Relaxed structures: Zr2Ti2BiSb

In Zr2Ti2BiSb, every Bi atom was replaced by As, Sn or Pb. Each began in the structure of Zr2Ti2BiSb, and the atoms and the lattice relaxed within its symmetry.

Zr2Ti2BiSb (I4mm), relaxed in vdW-DF3-opt1 (Quantum ESPRESSO):
{"group": "I4mm", "cell": {"a": 3.976, "c": 15.74}, "sites": [["Bi", "2a", 0, 0, 0.1934], ["Sb", "2a", 0, 0, 0.4539], ["Ti", "4b", 0, 0.5, 0.3267], ["Zr", "2a", 0, 0, 0.0009], ["Zr", "2a", 0, 0, 0.6406]]}

Zr2Ti2BiSb (I4mm), relaxed in LDA (GPAW):
{"group": "I4mm", "cell": {"a": 3.923, "c": 15.549}, "sites": [["Bi", "2a", 0, 0, 0.1936], ["Sb", "2a", 0, 0, 0.4538], ["Ti", "4b", 0, 0.5, 0.3266], ["Zr", "2a", 0, 0, 0.0011], ["Zr", "2a", 0, 0, 0.6404]]}

Zr2Ti2BiSb (I4mm), relaxed in r2SCAN+SOC (our DFT code):
{"group": "I4mm", "cell": {"a": 4.008, "c": 15.791}, "sites": [["Bi", "2a", 0, 0, 0.1934], ["Sb", "2a", 0, 0, 0.4537], ["Ti", "4b", 0, 0.5, 0.3266], ["Zr", "2a", 0, 0, 0.0006], ["Zr", "2a", 0, 0, 0.6412]]}

Zr2Ti2BiSb (I4mm), relaxed in HSE06 (our DFT code):
{"group": "I4mm", "cell": {"a": 3.984, "c": 15.772}, "sites": [["Bi", "2a", 0, 0, 0.1937], ["Sb", "2a", 0, 0, 0.4534], ["Ti", "4b", 0, 0.5, 0.3266], ["Zr", "2a", 0, 0, 0.0014], ["Zr", "2a", 0, 0, 0.6405]]}

Zr2Ti2BiSb (I4mm), relaxed in HSE12s (our DFT code):
{"group": "I4mm", "cell": {"a": 3.985, "c": 15.758}, "sites": [["Bi", "2a", 0, 0, 0.1937], ["Sb", "2a", 0, 0, 0.4533], ["Ti", "4b", 0, 0.5, 0.3266], ["Zr", "2a", 0, 0, 0.0014], ["Zr", "2a", 0, 0, 0.6406]]}

Zr2Ti2BiSb (I4mm), relaxed in WC (SIESTA):
{"group": "I4mm", "cell": {"a": 3.995, "c": 15.677}, "sites": [["Bi", "2a", 0, 0, 0.1929], ["Sb", "2a", 0, 0, 0.4544], ["Ti", "4b", 0, 0.5, 0.3268], ["Zr", "2a", 0, 0, 0.6419], ["Zr", "2a", 0, 0, 0.9994]]}

Zr2Ti2AsSb (I4mm), relaxed in PBEsol (our DFT code):
{"group": "I4mm", "cell": {"a": 3.834, "c": 15.17}, "sites": [["As", "2a", 0, 0, 0.1942], ["Sb", "2a", 0, 0, 0.453], ["Ti", "4b", 0, 0.5, 0.3181], ["Zr", "2a", 0, 0, 0.0098], ["Zr", "2a", 0, 0, 0.649]]}

Zr2Ti2AsSb (I4mm), relaxed in r2SCAN+SOC (our DFT code):
{"group": "I4mm", "cell": {"a": 3.873, "c": 15.305}, "sites": [["As", "2a", 0, 0, 0.1943], ["Sb", "2a", 0, 0, 0.453], ["Ti", "4b", 0, 0.5, 0.3183], ["Zr", "2a", 0, 0, 0.0096], ["Zr", "2a", 0, 0, 0.6488]]}

Zr2Ti2AsSb (I4mm), relaxed in HSE12s (our DFT code):
{"group": "I4mm", "cell": {"a": 3.853, "c": 15.258}, "sites": [["As", "2a", 0, 0, 0.1948], ["Sb", "2a", 0, 0, 0.4526], ["Ti", "4b", 0, 0.5, 0.3184], ["Zr", "2a", 0, 0, 0.0098], ["Zr", "2a", 0, 0, 0.6482]]}

Zr2Ti2AsSb (I4mm), relaxed in WC (SIESTA):
{"group": "I4mm", "cell": {"a": 3.854, "c": 15.208}, "sites": [["As", "2a", 0, 0, 0.1938], ["Sb", "2a", 0, 0, 0.4533], ["Ti", "4b", 0, 0.5, 0.3181], ["Zr", "2a", 0, 0, 0.0094], ["Zr", "2a", 0, 0, 0.6495]]}

Zr2Ti2SnSb (I4mm), relaxed in PBEsol (our DFT code):
{"group": "I4mm", "cell": {"a": 3.938, "c": 15.571}, "sites": [["Sb", "2a", 0, 0, 0.454], ["Sn", "2a", 0, 0, 0.193], ["Ti", "4b", 0, 0.5, 0.3238], ["Zr", "2a", 0, 0, 0.004], ["Zr", "2a", 0, 0, 0.6437]]}

Zr2Ti2SnSb (I4mm), relaxed in r2SCAN+SOC (our DFT code):
{"group": "I4mm", "cell": {"a": 3.983, "c": 15.681}, "sites": [["Sb", "2a", 0, 0, 0.454], ["Sn", "2a", 0, 0, 0.1929], ["Ti", "4b", 0, 0.5, 0.3237], ["Zr", "2a", 0, 0, 0.0034], ["Zr", "2a", 0, 0, 0.6445]]}

Zr2Ti2SnSb (I4mm), relaxed in HSE12s (our DFT code):
{"group": "I4mm", "cell": {"a": 3.967, "c": 15.625}, "sites": [["Sb", "2a", 0, 0, 0.4534], ["Sn", "2a", 0, 0, 0.1934], ["Ti", "4b", 0, 0.5, 0.3239], ["Zr", "2a", 0, 0, 0.0035], ["Zr", "2a", 0, 0, 0.644]]}

Zr2Ti2SnSb (I4mm), relaxed in WC (SIESTA):
{"group": "I4mm", "cell": {"a": 3.962, "c": 15.567}, "sites": [["Sb", "2a", 0, 0, 0.4545], ["Sn", "2a", 0, 0, 0.1924], ["Ti", "4b", 0, 0.5, 0.3237], ["Zr", "2a", 0, 0, 0.0028], ["Zr", "2a", 0, 0, 0.6451]]}

Zr2Ti2PbSb (I4mm), relaxed in PBEsol (our DFT code):
{"group": "I4mm", "cell": {"a": 3.96, "c": 15.679}, "sites": [["Pb", "2a", 0, 0, 0.193], ["Sb", "2a", 0, 0, 0.4538], ["Ti", "4b", 0, 0.5, 0.3258], ["Zr", "2a", 0, 0, 0.0024], ["Zr", "2a", 0, 0, 0.6415]]}

Zr2Ti2PbSb (I4mm), relaxed in vdW-DF3-opt1 (Quantum ESPRESSO):
{"group": "I4mm", "cell": {"a": 3.97, "c": 15.727}, "sites": [["Pb", "2a", 0, 0, 0.1929], ["Sb", "2a", 0, 0, 0.454], ["Ti", "4b", 0, 0.5, 0.3257], ["Zr", "2a", 0, 0, 0.0024], ["Zr", "2a", 0, 0, 0.6415]]}

Zr2Ti2PbSb (I4mm), relaxed in LDA (GPAW):
{"group": "I4mm", "cell": {"a": 3.915, "c": 15.548}, "sites": [["Pb", "2a", 0, 0, 0.193], ["Sb", "2a", 0, 0, 0.4539], ["Ti", "4b", 0, 0.5, 0.3257], ["Zr", "2a", 0, 0, 0.0027], ["Zr", "2a", 0, 0, 0.6412]]}

Zr2Ti2PbSb (I4mm), relaxed in r2SCAN+SOC (our DFT code):
{"group": "I4mm", "cell": {"a": 4.002, "c": 15.768}, "sites": [["Pb", "2a", 0, 0, 0.1928], ["Sb", "2a", 0, 0, 0.4538], ["Ti", "4b", 0, 0.5, 0.3256], ["Zr", "2a", 0, 0, 0.0018], ["Zr", "2a", 0, 0, 0.6426]]}

Zr2Ti2PbSb (I4mm), relaxed in HSE06 (our DFT code):
{"group": "I4mm", "cell": {"a": 3.985, "c": 15.75}, "sites": [["Pb", "2a", 0, 0, 0.1932], ["Sb", "2a", 0, 0, 0.4534], ["Ti", "4b", 0, 0.5, 0.3259], ["Zr", "2a", 0, 0, 0.0021], ["Zr", "2a", 0, 0, 0.6417]]}

Zr2Ti2PbSb (I4mm), relaxed in HSE12s (our DFT code):
{"group": "I4mm", "cell": {"a": 3.986, "c": 15.739}, "sites": [["Pb", "2a", 0, 0, 0.1933], ["Sb", "2a", 0, 0, 0.4532], ["Ti", "4b", 0, 0.5, 0.3259], ["Zr", "2a", 0, 0, 0.002], ["Zr", "2a", 0, 0, 0.6418]]}

Zr2Ti2PbSb (I4mm), relaxed in WC (SIESTA):
{"group": "I4mm", "cell": {"a": 3.987, "c": 15.668}, "sites": [["Pb", "2a", 0, 0, 0.1922], ["Sb", "2a", 0, 0, 0.4545], ["Ti", "4b", 0, 0.5, 0.3258], ["Zr", "2a", 0, 0, 0.001], ["Zr", "2a", 0, 0, 0.643]]}

Zr2Ti2SnSb (I4mm), held on the lattice of Zr2Ti2BiSb, relaxed in r2SCAN (our DFT code):
{"group": "I4mm", "cell": {"a": 4.011, "c": 15.799}, "sites": [["Sb", "2a", 0, 0, 0.4539], ["Sn", "2a", 0, 0, 0.193], ["Ti", "4b", 0, 0.5, 0.3237], ["Zr", "2a", 0, 0, 0.0033], ["Zr", "2a", 0, 0, 0.6446]]}

Zr2Ti2SnSb (I4mm), held on the lattice of Zr2Ti2BiSb, relaxed in PBEsol (our DFT code):
{"group": "I4mm", "cell": {"a": 3.967, "c": 15.677}, "sites": [["Sb", "2a", 0, 0, 0.4539], ["Sn", "2a", 0, 0, 0.193], ["Ti", "4b", 0, 0.5, 0.3238], ["Zr", "2a", 0, 0, 0.0037], ["Zr", "2a", 0, 0, 0.6439]]}

Zr2Ti2SnSb (I4mm), held on the lattice of Zr2Ti2BiSb, relaxed in r2SCAN+SOC (our DFT code):
{"group": "I4mm", "cell": {"a": 4.008, "c": 15.791}, "sites": [["Sb", "2a", 0, 0, 0.4539], ["Sn", "2a", 0, 0, 0.193], ["Ti", "4b", 0, 0.5, 0.3237], ["Zr", "2a", 0, 0, 0.0034], ["Zr", "2a", 0, 0, 0.6446]]}

Zr2Ti2SnSb (I4mm), held on the lattice of Zr2Ti2BiSb, relaxed in HSE12s (our DFT code):
{"group": "I4mm", "cell": {"a": 3.985, "c": 15.76}, "sites": [["Sb", "2a", 0, 0, 0.4532], ["Sn", "2a", 0, 0, 0.1936], ["Ti", "4b", 0, 0.5, 0.3239], ["Zr", "2a", 0, 0, 0.0039], ["Zr", "2a", 0, 0, 0.6437]]}

Zr2Ti2SnSb (I4mm), held on the lattice of Zr2Ti2BiSb, relaxed in WC (SIESTA):
{"group": "I4mm", "cell": {"a": 3.996, "c": 15.676}, "sites": [["Sb", "2a", 0, 0, 0.4545], ["Sn", "2a", 0, 0, 0.1924], ["Ti", "4b", 0, 0.5, 0.3236], ["Zr", "2a", 0, 0, 0.0025], ["Zr", "2a", 0, 0, 0.6455]]}
